Computed properties of UPtGa (P-62m)

This crystal was modelled from UNiGa (P-62m) by replacing Ni by Pt.

How was it computed?
We optimised the atoms and lattice with plane-wave PBEsol in our DFT code, keeping the symmetry. For comparison we relaxed it with the hybrid HSE06 (our DFT code).

Computing times, on virtual CPUs of a shared AMD EPYC server
Method | k-points | One run
PBEsol (our DFT code) | 5×5×7 | 93 s on 2 CPUs
HSE06 (our DFT code) | 5×5×7 | 4 min on 16 CPUs
One run is the wall time to compute the 9-atom cell from scratch, at fixed geometry with those k-points, plus any analysis of its bands, orbitals and charges, which differs between methods.

In compounds of U, Np and Pu the orbital moment opposes the spin and is usually the larger, so a spin moment doesn't compare with a measured moment. Several 5f metals to which DFT gives moments, such as δ-Pu and UAl2, really have no magnetic order. Spin-orbit coupling is strong in a 5f shell, and a method leaves it out unless its name or settings say otherwise. PBEsol: Without a Hubbard U, the 5f levels lie too near the Fermi level, and PBEsol's volumes for magnetic 5f compounds are typically 4 to 5% below the measured ones. HSE06: A partly filled 5f shell can settle in one of several states, which need not be the lowest, nor the same in every cell. HSE06 tends to make a metal's bands too wide and its moments too large, so a GGA is often nearer to measurement. Bulk UPtGa was computed with parallel spins. At its relaxed geometry under PBEsol, the lower of two antiparallel starts ends about 45 meV per magnetic atom higher, and no other order was tried.

What does the calculation predict?
Method | Formation energy (eV/atom) | Spin moment per atom (μB) | Volume per atom (Å³) | Bulk modulus (GPa)
PBEsol | −0.543 | 0.68 | 18.73 | 149
HSE06 | −1.116 | 0.72 | 19.81 | n/a

It has no band gap in PBEsol, and the states at the Fermi level are mainly U f. It has none in HSE06 either. GAM in the program VASP disagrees on the spin moment per atom, giving 0.93 μB. r2SCAN in our DFT code has no result, as its electronic state failed the program's own checks.

What is known of its stability?
At 0 K, PBEsol finds no imaginary vibration at the zone centre, though the machine-learned potential SevenNet-l3i5 finds a vibration that is very soft or unstable.

Where are the atoms?
The crystal is hexagonal (P-62m). Its primitive cell in extended XYZ format, in Å:
9
Lattice="6.8975 0 0 -3.4488 5.9734 0 0 0 4.0908" pbc="T T T"
Pt 0 3.982 0
Pt 3.449 1.991 0
Pt 0 0 2.045
Ga 1.664 0 0
Ga 2.617 4.533 0
Ga -0.832 1.441 0
U 3.968 0 2.045
U 1.465 2.537 2.045
U -1.984 3.437 2.045